Relaxed structures: LiPt

One point defect at a time was put into LiPt: Li vacancy; N interstitial. The perfect cell has 32 atoms. Its lattice was held, and the atoms relaxed.

A neutral Li vacancy in LiPt (Pm-3m), 32-atom cell, relaxed in PBE (VASP):
{"group": "Fm-3m", "cell": {"a": 11.8}, "sites": [["Li", "4b", 0, 0, 0.5], ["Li", "8c", 0.25, 0.25, 0.25], ["Li", "24d", 0, 0.25, 0.25], ["Li", "24e", 0, 0, 0.2518], ["Pt", "32f", 0.1214, 0.1214, 0.1214], ["Pt", "32f", 0.1253, 0.1253, 0.3747]]}

A neutral N interstitial in LiPt (Pm-3m), 32-atom cell, relaxed in PBE (VASP):
{"group": "I4/mmm", "cell": {"a": 8.344, "c": 11.8}, "sites": [["Li", "4e", 0, 0, 0.1552], ["Li", "4e", 0, 0, 0.3793], ["Li", "8g", 0, 0.5, 0.1252], ["Li", "16m", 0.2498, 0.2498, 0.1259], ["N", "2a", 0, 0, 0], ["Pt", "8i", 0, 0.2493, 0], ["Pt", "8j", 0, 0.2557, 0.5], ["Pt", "16n", 0, 0.2551, 0.2542]]}
